Relaxed structures: Hf4S5Te3

A uniaxial stress strained Hf4S5Te3 along [100]. Positive strain is tensile. Indices refer to the conventional cell of the ordered crystal (Pm). The atoms and the rest of the lattice relaxed, so that the only stress is the imposed one.

Hf4S5Te3 (Pm), -0.8% uniaxial strain along [100], relaxed in r2SCAN+D3(BJ):
{"group": "Pm", "cell": {"a": 6.423, "b": 3.764, "c": 12.823, "beta": 93.03}, "sites": [["Hf", "1a", 0.4708, 0, 0.0112], ["Hf", "1a", 0.5376, 0, 0.4975], ["Hf", "1b", 0.0122, 0.5, 0.4961], ["Hf", "1b", 0.9819, 0.5, 0.0098], ["S", "1a", 0.1473, 0, 0.117], ["S", "1a", 0.8527, 0, 0.3884], ["S", "1b", 0.3014, 0.5, 0.9023], ["S", "1b", 0.6574, 0.5, 0.116], ["S", "1b", 0.6968, 0.5, 0.6045], ["Te", "1a", 0.2088, 0, 0.6413], ["Te", "1a", 0.7918, 0, 0.8622], ["Te", "1b", 0.3411, 0.5, 0.3536]]}

Hf4S5Te3 (Pm), -0.8% uniaxial strain along [100], relaxed in rVV10:
{"group": "Pm", "cell": {"a": 6.486, "b": 3.8, "c": 12.785, "beta": 92.87}, "sites": [["Hf", "1a", 0.4722, 0, 0.0115], ["Hf", "1a", 0.5367, 0, 0.4977], ["Hf", "1b", 0.0108, 0.5, 0.4956], ["Hf", "1b", 0.9833, 0.5, 0.0104], ["S", "1a", 0.1476, 0, 0.1191], ["S", "1a", 0.8522, 0, 0.3862], ["S", "1b", 0.3029, 0.5, 0.9008], ["S", "1b", 0.658, 0.5, 0.1182], ["S", "1b", 0.6952, 0.5, 0.6064], ["Te", "1a", 0.2072, 0, 0.6443], ["Te", "1a", 0.7932, 0, 0.8593], ["Te", "1b", 0.3407, 0.5, 0.3506]]}

Hf4S5Te3 (Pm), -0.8% uniaxial strain along [100], relaxed in HSE06+D3(BJ):
{"group": "Pm", "cell": {"a": 6.339, "b": 3.722, "c": 12.289, "beta": 92.79}, "sites": [["Hf", "1a", 0.4755, 0, 0.0116], ["Hf", "1a", 0.5329, 0, 0.4978], ["Hf", "1b", 0.0089, 0.5, 0.4959], ["Hf", "1b", 0.9853, 0.5, 0.0091], ["S", "1a", 0.1499, 0, 0.1223], ["S", "1a", 0.8488, 0, 0.3821], ["S", "1b", 0.3068, 0.5, 0.8967], ["S", "1b", 0.6609, 0.5, 0.1223], ["S", "1b", 0.6926, 0.5, 0.6107], ["Te", "1a", 0.203, 0, 0.6477], ["Te", "1a", 0.7963, 0, 0.8557], ["Te", "1b", 0.3391, 0.5, 0.348]]}

Hf4S5Te3 (Pm), +0.8% uniaxial strain along [100], relaxed in r2SCAN+D3(BJ):
{"group": "Pm", "cell": {"a": 6.526, "b": 3.753, "c": 12.779, "beta": 92.62}, "sites": [["Hf", "1a", 0.4706, 0, 0.0113], ["Hf", "1a", 0.5379, 0, 0.4975], ["Hf", "1b", 0.0109, 0.5, 0.4959], ["Hf", "1b", 0.9825, 0.5, 0.0102], ["S", "1a", 0.1475, 0, 0.1169], ["S", "1a", 0.8522, 0, 0.3883], ["S", "1b", 0.3021, 0.5, 0.9029], ["S", "1b", 0.6574, 0.5, 0.1152], ["S", "1b", 0.6964, 0.5, 0.6044], ["Te", "1a", 0.2073, 0, 0.6403], ["Te", "1a", 0.7936, 0, 0.8629], ["Te", "1b", 0.3415, 0.5, 0.3543]]}

Hf4S5Te3 (Pm), +0.8% uniaxial strain along [100], relaxed in rVV10:
{"group": "Pm", "cell": {"a": 6.59, "b": 3.789, "c": 12.735, "beta": 92.51}, "sites": [["Hf", "1a", 0.4722, 0, 0.0116], ["Hf", "1a", 0.5369, 0, 0.4977], ["Hf", "1b", 0.0092, 0.5, 0.4953], ["Hf", "1b", 0.984, 0.5, 0.0108], ["S", "1a", 0.1482, 0, 0.1191], ["S", "1a", 0.8512, 0, 0.386], ["S", "1b", 0.3037, 0.5, 0.9012], ["S", "1b", 0.6584, 0.5, 0.1174], ["S", "1b", 0.6948, 0.5, 0.6063], ["Te", "1a", 0.2057, 0, 0.6434], ["Te", "1a", 0.795, 0, 0.8599], ["Te", "1b", 0.3407, 0.5, 0.3513]]}

Hf4S5Te3 (Pm), +0.8% uniaxial strain along [100], relaxed in HSE06+D3(BJ):
{"group": "Pm", "cell": {"a": 6.441, "b": 3.712, "c": 12.248, "beta": 92.36}, "sites": [["Hf", "1a", 0.4755, 0, 0.0117], ["Hf", "1a", 0.533, 0, 0.4978], ["Hf", "1b", 0.0075, 0.5, 0.4957], ["Hf", "1b", 0.9861, 0.5, 0.0095], ["S", "1a", 0.1503, 0, 0.1222], ["S", "1a", 0.8481, 0, 0.382], ["S", "1b", 0.3077, 0.5, 0.8972], ["S", "1b", 0.661, 0.5, 0.1215], ["S", "1b", 0.692, 0.5, 0.6105], ["Te", "1a", 0.2013, 0, 0.6467], ["Te", "1a", 0.7983, 0, 0.8564], ["Te", "1b", 0.3394, 0.5, 0.3488]]}

Hf4S5Te3 (Pm), +1.6% uniaxial strain along [100], relaxed in r2SCAN+D3(BJ):
{"group": "Pm", "cell": {"a": 6.578, "b": 3.749, "c": 12.756, "beta": 92.45}, "sites": [["Hf", "1a", 0.4707, 0, 0.0114], ["Hf", "1a", 0.538, 0, 0.4974], ["Hf", "1b", 0.0102, 0.5, 0.4958], ["Hf", "1b", 0.9829, 0.5, 0.0103], ["S", "1a", 0.1477, 0, 0.1169], ["S", "1a", 0.8517, 0, 0.3882], ["S", "1b", 0.3025, 0.5, 0.9032], ["S", "1b", 0.6575, 0.5, 0.1148], ["S", "1b", 0.6962, 0.5, 0.6043], ["Te", "1a", 0.2066, 0, 0.6398], ["Te", "1a", 0.7944, 0, 0.8632], ["Te", "1b", 0.3415, 0.5, 0.3546]]}

Hf4S5Te3 (Pm), +1.6% uniaxial strain along [100], relaxed in rVV10:
{"group": "Pm", "cell": {"a": 6.642, "b": 3.784, "c": 12.709, "beta": 92.36}, "sites": [["Hf", "1a", 0.4723, 0, 0.0116], ["Hf", "1a", 0.537, 0, 0.4977], ["Hf", "1b", 0.0084, 0.5, 0.4952], ["Hf", "1b", 0.9843, 0.5, 0.011], ["S", "1a", 0.1485, 0, 0.1191], ["S", "1a", 0.8507, 0, 0.3859], ["S", "1b", 0.304, 0.5, 0.9015], ["S", "1b", 0.6586, 0.5, 0.117], ["S", "1b", 0.6946, 0.5, 0.6063], ["Te", "1a", 0.2051, 0, 0.6429], ["Te", "1a", 0.7958, 0, 0.8602], ["Te", "1b", 0.3406, 0.5, 0.3516]]}

Hf4S5Te3 (Pm), +1.6% uniaxial strain along [100], relaxed in HSE06+D3(BJ):
{"group": "Pm", "cell": {"a": 6.492, "b": 3.708, "c": 12.227, "beta": 92.18}, "sites": [["Hf", "1a", 0.4755, 0, 0.0117], ["Hf", "1a", 0.533, 0, 0.4978], ["Hf", "1b", 0.0067, 0.5, 0.4956], ["Hf", "1b", 0.9865, 0.5, 0.0097], ["S", "1a", 0.1505, 0, 0.1221], ["S", "1a", 0.8476, 0, 0.382], ["S", "1b", 0.3081, 0.5, 0.8975], ["S", "1b", 0.6612, 0.5, 0.1211], ["S", "1b", 0.6917, 0.5, 0.6104], ["Te", "1a", 0.2005, 0, 0.6462], ["Te", "1a", 0.7991, 0, 0.8568], ["Te", "1b", 0.3394, 0.5, 0.3491]]}

Hf4S5Te3 (Pm), +1.6% uniaxial strain along [100], other dimensions held, relaxed in r2SCAN+D3(BJ):
{"group": "Pm", "cell": {"a": 6.579, "b": 3.758, "c": 12.8, "beta": 92.85}, "sites": [["Hf", "1a", 0.4714, 0, 0.0113], ["Hf", "1a", 0.5373, 0, 0.4975], ["Hf", "1b", 0.0095, 0.5, 0.4959], ["Hf", "1b", 0.9835, 0.5, 0.0102], ["S", "1a", 0.1495, 0, 0.1162], ["S", "1a", 0.85, 0, 0.3889], ["S", "1b", 0.3019, 0.5, 0.9036], ["S", "1b", 0.6594, 0.5, 0.1144], ["S", "1b", 0.6969, 0.5, 0.6038], ["Te", "1a", 0.2077, 0, 0.6394], ["Te", "1a", 0.7933, 0, 0.8636], ["Te", "1b", 0.3394, 0.5, 0.3552]]}

Hf4S5Te3 (Pm), +1.6% uniaxial strain along [100], other dimensions held, relaxed in rVV10:
{"group": "Pm", "cell": {"a": 6.643, "b": 3.794, "c": 12.761, "beta": 92.72}, "sites": [["Hf", "1a", 0.4718, 0, 0.0115], ["Hf", "1a", 0.5376, 0, 0.4977], ["Hf", "1b", 0.009, 0.5, 0.4954], ["Hf", "1b", 0.9839, 0.5, 0.0108], ["S", "1a", 0.1491, 0, 0.1183], ["S", "1a", 0.8503, 0, 0.3867], ["S", "1b", 0.3024, 0.5, 0.902], ["S", "1b", 0.6592, 0.5, 0.1164], ["S", "1b", 0.6961, 0.5, 0.6058], ["Te", "1a", 0.2071, 0, 0.6425], ["Te", "1a", 0.7938, 0, 0.8607], ["Te", "1b", 0.3396, 0.5, 0.3522]]}

Hf4S5Te3 (Pm), +1.6% uniaxial strain along [100], other dimensions held, relaxed in HSE06+D3(BJ):
{"group": "Pm", "cell": {"a": 6.493, "b": 3.717, "c": 12.269, "beta": 92.6}, "sites": [["Hf", "1a", 0.4743, 0, 0.0116], ["Hf", "1a", 0.5343, 0, 0.498], ["Hf", "1b", 0.0082, 0.5, 0.4957], ["Hf", "1b", 0.9851, 0.5, 0.0095], ["S", "1a", 0.1506, 0, 0.1214], ["S", "1a", 0.8477, 0, 0.3828], ["S", "1b", 0.3055, 0.5, 0.8979], ["S", "1b", 0.6613, 0.5, 0.1205], ["S", "1b", 0.6944, 0.5, 0.6099], ["Te", "1a", 0.2035, 0, 0.646], ["Te", "1a", 0.7962, 0, 0.857], ["Te", "1b", 0.339, 0.5, 0.3497]]}
